Relaxed structures from a DFT study of GaN (P63mc) with Cd on 1.39% of the Ga sites (6.1×10²⁰ cm⁻³); periodic array of neutral dopants, at the undoped r2SCAN lattice

They can include metastable forms, forms that only their symmetry keeps from distorting, and reference structures, such as a clean host or a free molecule. Many lattices were held, and may come from another functional.

A doped cell (1 Cd, 71 Ga and 72 N atoms, net moment 0.6 μB), relaxed in r2SCAN on the undoped crystal's lattice:
144
Lattice="0 11.0292 0 -9.5516 5.5146 0 0 0 15.5533" pbc="T T T"
Ga 0 1.838 0.003
Ga -4.777 4.596 -0.001
Ga 0 7.351 -0.001
Ga -4.775 10.111 -0.001
N -3.197 1.846 1.932
N -1.605 4.603 1.932
N -6.354 7.361 1.932
N -3.184 7.353 1.946
N -7.946 10.118 1.932
N -1.592 10.095 1.932
N -6.368 12.867 1.946
N -7.96 15.609 1.932
N 0 1.838 1.965
N -4.779 4.597 1.952
N 0 7.349 1.952
N -4.773 10.112 1.952
Ga -3.184 3.676 2.586
Ga 0 3.703 2.568
Ga -7.937 6.42 2.568
Ga -4.774 6.435 2.59
Ga -1.594 6.434 2.59
Ga -6.368 9.191 2.586
Ga -3.183 9.189 2.59
Ga 0 9.191 2.586
Ga -7.957 11.949 2.59
Ga -4.778 11.95 2.59
Ga -1.615 11.935 2.568
Ga -6.368 14.703 2.59
N -3.18 3.674 4.543
N 0 3.88 4.469
N -7.784 6.332 4.469
N -4.747 6.427 4.542
N -1.601 6.462 4.542
N -6.372 9.189 4.543
N -3.204 9.169 4.542
N 0 9.196 4.543
N -1.768 11.847 4.469
N -4.805 11.942 4.542
N -7.951 11.977 4.542
N -6.347 14.684 4.542
Cd 0 1.838 5.199
Ga -4.772 4.593 5.182
Ga -1.6 4.623 5.184
Ga -6.34 7.346 5.184
Ga -3.184 7.353 5.194
Ga 0 7.357 5.182
Ga -7.952 10.138 5.184
Ga -4.779 10.108 5.182
Ga -1.612 10.09 5.184
Ga -6.368 12.867 5.194
Ga -3.212 12.86 5.184
Ga -7.939 15.604 5.184
N -7.956 4.595 7.14
N -4.773 4.594 7.138
N -1.591 4.599 7.14
N -6.365 7.35 7.14
N -3.184 7.353 7.145
N 0 7.356 7.138
N -7.961 10.114 7.14
N -4.778 10.109 7.138
N -1.596 10.11 7.14
N -6.368 12.867 7.145
N -3.186 12.865 7.14
N 0 1.838 7.361
Ga -6.366 3.677 7.78
Ga -3.179 3.674 7.778
Ga 0 3.689 7.815
Ga -7.949 6.428 7.815
Ga -4.775 6.432 7.78
Ga -1.591 6.435 7.78
Ga -6.372 9.188 7.778
Ga -3.186 9.191 7.78
Ga 0 9.196 7.778
Ga -7.961 11.95 7.78
Ga -4.777 11.946 7.78
Ga -1.603 11.942 7.815
N -6.366 3.675 9.733
N -3.183 3.676 9.733
N -4.774 6.433 9.733
N -1.593 6.436 9.733
N -6.369 9.19 9.733
N -3.185 9.189 9.733
N 0 9.192 9.733
N -4.778 11.948 9.733
N -7.959 11.95 9.733
N 0 3.697 9.768
N -7.942 6.423 9.768
N -1.61 11.938 9.768
Ga 0 1.838 10.356
Ga -4.775 4.595 10.367
Ga -1.597 4.601 10.382
Ga -6.361 7.354 10.382
Ga -3.184 7.353 10.368
Ga 0 7.353 10.367
Ga -7.955 10.116 10.382
Ga -4.776 10.11 10.367
Ga -1.594 10.103 10.382
Ga -6.368 12.867 10.368
Ga -3.191 12.869 10.382
Ga -7.957 15.618 10.382
N -3.187 1.84 12.332
N 0 1.838 12.32
N -4.777 4.596 12.319
N -1.595 4.598 12.332
N -6.364 7.355 12.332
N -3.184 7.353 12.32
N 0 7.351 12.319
N -7.956 10.112 12.332
N -4.774 10.111 12.319
N -1.592 10.106 12.332
N -6.368 12.867 12.32
N -7.96 15.621 12.332
Ga -1.59 0.92 12.959
Ga -6.365 3.675 12.96
Ga -3.188 3.679 12.961
Ga 0 3.674 12.959
Ga -7.962 6.435 12.959
Ga -4.773 6.432 12.96
Ga -1.592 6.437 12.96
Ga -6.364 9.193 12.961
Ga -3.186 9.19 12.96
Ga 0 9.186 12.961
Ga -4.778 11.947 12.96
Ga -7.96 11.951 12.96
N -1.592 0.919 14.914
N -6.364 3.675 14.91
N -3.188 3.679 14.908
N 0 3.676 14.914
N -7.96 6.434 14.914
N -4.773 6.431 14.91
N -1.592 6.438 14.91
N -6.363 9.194 14.908
N -3.187 9.189 14.91
N 0 9.186 14.908
N -4.779 11.946 14.91
N -7.96 11.952 14.91
Ga -3.189 1.841 15.541
Ga -1.597 4.598 15.541
Ga -6.363 7.356 15.541
Ga -3.184 7.353 15.55
Ga -7.955 10.113 15.541
Ga -1.592 10.104 15.541
Ga -6.368 12.867 15.55
Ga -7.96 15.619 15.541
